Relaxed structures: TlSb2

Superlattices of TlSb2 and InSb2 were built with (0001) interfaces. Each has n planes of Tl and then n of In, and n was varied. Each stands free: its atoms and lattice relaxed, so the two kinds of layer share one in-plane lattice. The two pure crystals are given unstrained, in the same structure.

TlSb2 (P6/mmm), unstable to distortion according to a learned potential, relaxed in r2SCAN (VASP):
{"group": "P6/mmm", "cell": {"a": 5.526, "c": 3.29}, "sites": [["Sb", "2d", "1/3", "2/3", 0.5], ["Tl", "1a", 0, 0, 0]]}

TlSb2 (P6/mmm), unstable to distortion according to a learned potential, relaxed in PBEsol (VASP):
{"group": "P6/mmm", "cell": {"a": 5.444, "c": 3.233}, "sites": [["Sb", "2d", "1/3", "2/3", 0.5], ["Tl", "1a", 0, 0, 0]]}

TlSb2 (P6/mmm), unstable to distortion according to a learned potential, relaxed in LDA (CP2K):
{"group": "P6/mmm", "cell": {"a": 5.438, "c": 3.215}, "sites": [["Sb", "2d", "1/3", "2/3", 0.5], ["Tl", "1a", 0, 0, 0]]}

TlInSb4 (P6/mmm), 1 + 1 superlattice, relaxed in PBEsol (VASP):
{"group": "P6/mmm", "cell": {"a": 5.409, "c": 6.495}, "sites": [["In", "1a", 0, 0, 0], ["Sb", "4h", "1/3", "2/3", 0.2351], ["Tl", "1b", 0, 0, 0.5]]}

TlInSb4 (P6/mmm), 1 + 1 superlattice, relaxed in LDA (CP2K):
{"group": "P6/mmm", "cell": {"a": 5.398, "c": 6.466}, "sites": [["In", "1a", 0, 0, 0], ["Sb", "4h", "1/3", "2/3", 0.2346], ["Tl", "1b", 0, 0, 0.5]]}

TlInSb4 (P6/mmm), 2 + 2 superlattice, unstable to distortion according to a learned potential, relaxed in r2SCAN (VASP) (doubtful: the k-mesh, or the interpolation on it, may be too coarse):
{"group": "P6/mmm", "cell": {"a": 5.602, "c": 12.584}, "sites": [["In", "2e", 0, 0, 0.1217], ["Sb", "2c", "1/3", "2/3", 0], ["Sb", "2d", "1/3", "2/3", 0.5], ["Sb", "4h", "1/3", "2/3", 0.2475], ["Tl", "2e", 0, 0, 0.372]]}

TlInSb4 (P6/mmm), 2 + 2 superlattice, unstable to distortion according to a learned potential, relaxed in PBEsol (VASP) (doubtful: the k-mesh, or the interpolation on it, may be too coarse):
{"group": "P6/mmm", "cell": {"a": 5.507, "c": 12.46}, "sites": [["In", "2e", 0, 0, 0.1226], ["Sb", "2c", "1/3", "2/3", 0], ["Sb", "2d", "1/3", "2/3", 0.5], ["Sb", "4h", "1/3", "2/3", 0.2482], ["Tl", "2e", 0, 0, 0.3727]]}

TlInSb4 (P6/mmm), 2 + 2 superlattice, unstable to distortion according to a learned potential, relaxed in LDA (CP2K) (doubtful: the k-mesh, or the interpolation on it, may be too coarse):
{"group": "P6/mmm", "cell": {"a": 5.497, "c": 12.4}, "sites": [["In", "2e", 0, 0, 0.1227], ["Sb", "2c", "1/3", "2/3", 0], ["Sb", "2d", "1/3", "2/3", 0.5], ["Sb", "4h", "1/3", "2/3", 0.2484], ["Tl", "2e", 0, 0, 0.3726]]}

InSb2 (P6/mmm), unstable to distortion according to a learned potential, relaxed in r2SCAN (VASP):
{"group": "P6/mmm", "cell": {"a": 5.476, "c": 3.232}, "sites": [["In", "1a", 0, 0, 0], ["Sb", "2d", "1/3", "2/3", 0.5]]}

InSb2 (P6/mmm), unstable to distortion according to a learned potential, relaxed in PBEsol (VASP):
{"group": "P6/mmm", "cell": {"a": 5.391, "c": 3.204}, "sites": [["In", "1a", 0, 0, 0], ["Sb", "2d", "1/3", "2/3", 0.5]]}

InSb2 (P6/mmm), unstable to distortion according to a learned potential, relaxed in LDA (CP2K):
{"group": "P6/mmm", "cell": {"a": 5.384, "c": 3.187}, "sites": [["In", "1a", 0, 0, 0], ["Sb", "2d", "1/3", "2/3", 0.5]]}
